MoPI (P63mc)

The starting structure is that of MoTe2 (P6_3/mmc), with Te replaced by equal parts of P and I in one ordered arrangement.

PBE+D3(BJ): plane-wave DFT, gave the structure

Computing times, on virtual CPUs of a shared Intel Xeon (Granite Rapids) server
Method | k-points | One run
PBE+D3(BJ) | 12×12×3 | 44 s on 1 CPU
r2SCAN | 12×12×3 | 42 s on 1 CPU
One run is the wall time to compute the 6-atom cell from scratch, at fixed geometry with those k-points, plus any analysis of its bands, orbitals and charges, which differs between methods.

The density of states is a broadened average over interpolated bands, and can be 20% or more from the value at the Fermi level itself. The formation energy's elemental references include the I2 molecule and orthorhombic P.

Property | PBE+D3(BJ)
Formation energy (eV/atom) | −0.147
Volume per atom (Å³) | 19.89
Bulk modulus (GPa) | 72
Density of states at E_F (states/eV per atom) | 0.26
Shear modulus (GPa) | 58
Highest phonon at Γ (cm⁻¹) | 392

It has no band gap in PBE+D3(BJ), and the states at the Fermi level are mainly Mo d.

At 0 K, PBE+D3(BJ) finds no imaginary vibration at the zone centre.

The crystal is hexagonal (P63mc). Its primitive cell in extended XYZ format, in Å:
6
Lattice="3.3354 0 0 -1.6677 2.8886 0 0 0 12.3893" pbc="T T T"
P 1.668 0.963 4.756
P 0 1.926 10.951
Mo 0 1.926 3.271
Mo 1.668 0.963 9.465
I 0 1.926 7.46
I 1.668 0.963 1.265